Relaxed structures: LiNbO3

In LiNbO3, one Nb atom in 8 was replaced by Gd or Er. All runs used one cell of 40 atoms, in which the atoms and the lattice relaxed.

LiNbO3 (R3c), relaxed in HSEsol:
{"group": "R3c", "cell": {"a": 5.095, "c": 13.723}, "sites": [["Li", "6a", 0, 0, 0.0005], ["Nb", "6a", 0, 0, 0.2827], ["O", "18b", 0.0106, 0.3802, 0.052]]}

Gd substituting for Nb in LiNbO3 (R3c), 1 in 8, spin-polarized, relaxed in PBEsol:
{"group": "R3", "cell": {"a": 10.335, "c": 13.987}, "sites": [["Gd", "3a", 0, 0, 0.2098], ["Li", "3a", 0, 0, 0.5043], ["Li", "3a", 0, 0, 0.9975], ["Li", "9b", 0.0038, 0.5016, 0.4998], ["Li", "9b", 0.1684, 0.8298, 0.3339], ["Nb", "3a", 0, 0, 0.7184], ["Nb", "9b", 0.1663, 0.8329, 0.5523], ["Nb", "9b", 0.1691, 0.8277, 0.0503], ["O", "9b", 0.0011, 0.8149, 0.9491], ["O", "9b", 0.0013, 0.6877, 0.4534], ["O", "9b", 0.0054, 0.3175, 0.9464], ["O", "9b", 0.0071, 0.1879, 0.4478], ["O", "9b", 0.0094, 0.1654, 0.1042], ["O", "9b", 0.0212, 0.8598, 0.6168], ["O", "9b", 0.1628, 0.6909, 0.9494], ["O", "9b", 0.1732, 0.0282, 0.7819]]}

Gd substituting for Nb in LiNbO3 (R3c), 1 in 8, spin-polarized, relaxed in r2SCAN:
{"group": "R3", "cell": {"a": 10.341, "c": 14.103}, "sites": [["Gd", "3a", 0, 0, 0.2114], ["Li", "3a", 0, 0, 0.5038], ["Li", "3a", 0, 0, 0], ["Li", "9b", 0.0055, 0.501, 0.4994], ["Li", "9b", 0.1694, 0.8297, 0.3353], ["Nb", "3a", 0, 0, 0.719], ["Nb", "9b", 0.0013, 0.5005, 0.2192], ["Nb", "9b", 0.1675, 0.8298, 0.053], ["O", "9b", 0.0023, 0.8151, 0.9482], ["O", "9b", 0.004, 0.3179, 0.9445], ["O", "9b", 0.0078, 0.1652, 0.104], ["O", "9b", 0.008, 0.1867, 0.4456], ["O", "9b", 0.0189, 0.6674, 0.1206], ["O", "9b", 0.0203, 0.8593, 0.6161], ["O", "9b", 0.1578, 0.69, 0.9501], ["O", "9b", 0.1732, 0.0281, 0.7811]]}

Gd substituting for Nb in LiNbO3 (R3c), 1 in 8, spin-polarized, relaxed in HSE06:
{"group": "R3", "cell": {"a": 10.315, "c": 14.254}, "sites": [["Gd", "3a", 0, 0, 0.1999], ["Li", "3a", 0, 0, 0.4989], ["Li", "3a", 0, 0, 0.9862], ["Li", "9b", 0.0159, 0.5033, 0.4967], ["Li", "9b", 0.1657, 0.3402, 0.3356], ["Nb", "3a", 0, 0, 0.7176], ["Nb", "9b", 0.0015, 0.5021, 0.22], ["Nb", "9b", 0.1666, 0.3359, 0.0548], ["O", "9b", 0.0011, 0.1687, 0.1011], ["O", "9b", 0.0042, 0.3153, 0.9421], ["O", "9b", 0.0056, 0.8116, 0.9477], ["O", "9b", 0.0093, 0.1907, 0.4469], ["O", "9b", 0.022, 0.8602, 0.6172], ["O", "9b", 0.0232, 0.6771, 0.1254], ["O", "9b", 0.1662, 0.6822, 0.9592], ["O", "9b", 0.1735, 0.0351, 0.781]]}

Er substituting for Nb in LiNbO3 (R3c), 1 in 8, spin-polarized, relaxed in PBEsol:
40
Lattice="5.1559 2.9768 -4.645 5.1556 -2.9765 4.6448 -0.0001 -5.9533 -4.6449" pbc="T T T"
Li 5.15 -2.973 -9.211
Li 7.694 -4.45 -6.954
Li 2.6 -4.438 -6.954
Li 5.157 -0.033 -6.953
O 5.765 -4.516 -6.248
O 3.507 -2.735 -6.248
O 6.178 -1.67 -6.248
Nb 5.15 -2.974 -5.355
Li 5.156 -5.922 -4.637
Li 2.594 -1.504 -4.639
Li 7.701 -1.495 -4.638
O 1.919 -5.979 -3.929
O 7.066 -6 -3.902
O 9.369 -4.269 -3.928
O 4.215 -4.237 -3.939
O 6.712 -3.152 -3.939
O 1.57 -3.12 -3.902
O 4.524 -1.532 -3.939
O 6.813 0.2 -3.902
O 4.162 1.327 -3.929
Nb 2.569 -4.46 -3.045
Nb 7.728 -4.466 -3.046
Nb 5.153 0.005 -3.046
Li 5.15 -2.974 -2.361
O 3.514 -5.756 -1.646
O 6.158 -4.604 -1.602
O 3.234 -3.032 -1.602
O 8.378 -3 -1.646
O 6.058 -1.286 -1.602
O 3.558 -0.166 -1.646
O 5.883 -7.453 -1.491
O 0.904 -1.37 -1.491
O 8.662 -0.099 -1.492
Nb 5.125 -5.876 -0.684
Nb 2.65 -1.501 -0.684
Nb 7.675 -1.544 -0.685
O 4.437 -4.619 0.695
O 6.93 -2.769 0.695
O 4.083 -1.535 0.695
Er 5.15 -2.975 1.777
